SnHfGe2 (Pmc21)

SnHfGe2 was derived from SnSiGe2 (Pmc21; itself made from SiGe by substitution) by replacing Si by Hf.

Method
Structure relaxed by r2SCAN in the program VASP. Relaxed separately: PBEsol (GPAW).

Computing times, on virtual CPUs of a shared Intel Xeon server
Method | k-points | One run
r2SCAN (VASP) | 9×5×6 | not given
r2SCAN (GPAW) | 9×5×6 | 5 min on 8 CPUs
PBEsol (GPAW) | 9×5×6 | 4.7 min on 2 CPUs
mBEEF (VASP) | 9×5×6 | not given
HSE06 (VASP) | 5×3×3 | not given
One run is the wall time to compute the 8-atom cell from scratch, at fixed geometry with those k-points, plus any analysis of its bands, orbitals and charges, which differs between methods.

An atom moved by 1.0 Å as the cell relaxed, so its bonds may not be those that it was built with. The cell's proportions changed by 41% as it relaxed. A machine-learned potential finds that this structure, once disturbed, distorts and gains at least 158 meV per atom.

Structure
The crystal is orthorhombic (Pmc21). Its primitive cell in extended XYZ format, in Å:
8
Lattice="4.3141 0 0 0 8.0452 0 0 0 5.5612" pbc="T T T"
Hf 2.157 6.77 5.326
Hf 2.157 1.275 2.546
Ge 2.157 6.652 2.574
Ge 2.157 1.394 5.355
Ge 0 2.482 3.647
Ge 0 5.563 0.866
Sn 0 2.85 0.965
Sn 0 5.195 3.746

Properties
Property | Method and value
Formation energy (eV/atom) | r2SCAN gives 0.084, PBEsol gives 0.027
Volume per atom (Å³) | r2SCAN gives 24.13, PBEsol gives 23.32

It has no band gap in r2SCAN. The machine-learned potential MACE-MPA-0 has no result, as it relaxes the crystal to another structure.

Stability
In r2SCAN it is unstable against its elements.